Relaxed structures: InGaAl2O6

One point defect at a time was put into InGaAl2O6: Ga-on-In antisite; Ga vacancy; In-on-Ga antisite. The perfect cell has 40 atoms. Its lattice was held, and the atoms relaxed.

A neutral Ga vacancy in InGaAl2O6 (R3), 40-atom cell, spin-polarized, relaxed in PBE (VASP):
{"group": "R3", "cell": {"a": 10.138, "c": 13.495}, "sites": [["Al", "3a", 0, 0, 0.34], ["Al", "3a", 0, 0, 0.8498], ["Al", "9b", 0.0025, 0.5009, 0.3526], ["Al", "9b", 0.0054, 0.5048, 0.8481], ["Ga", "9b", 0.0008, 0.5001, 0.1423], ["In", "3a", 0, 0, 0.63], ["In", "9b", 0.0009, 0.4999, 0.6283], ["O", "9b", 0.0014, 0.6839, 0.0918], ["O", "9b", 0.0085, 0.3047, 0.584], ["O", "9b", 0.0092, 0.8071, 0.5854], ["O", "9b", 0.0108, 0.1584, 0.7566], ["O", "9b", 0.0109, 0.2135, 0.0871], ["O", "9b", 0.0298, 0.8652, 0.2585], ["O", "9b", 0.1675, 0.0173, 0.4234], ["O", "9b", 0.1756, 0.1385, 0.9213]]}

A neutral In-on-Ga antisite in InGaAl2O6 (R3), 40-atom cell, relaxed in PBE (VASP):
{"group": "R3", "cell": {"a": 10.138, "c": 13.495}, "sites": [["Al", "3a", 0, 0, 0.3528], ["Al", "3a", 0, 0, 0.8492], ["Al", "9b", 0.0042, 0.5015, 0.3517], ["Al", "9b", 0.1683, 0.3377, 0.1822], ["Ga", "9b", 0.0001, 0.5, 0.1419], ["In", "3a", 0, 0, 0.1316], ["In", "3a", 0, 0, 0.6315], ["In", "9b", 0.1673, 0.3358, 0.964], ["O", "9b", 0.0036, 0.6848, 0.0907], ["O", "9b", 0.0063, 0.2009, 0.0876], ["O", "9b", 0.0099, 0.8083, 0.586], ["O", "9b", 0.0102, 0.3066, 0.5848], ["O", "9b", 0.0107, 0.1588, 0.7565], ["O", "9b", 0.0304, 0.8675, 0.2547], ["O", "9b", 0.1687, 0.0171, 0.4238], ["O", "9b", 0.1745, 0.1406, 0.9211]]}
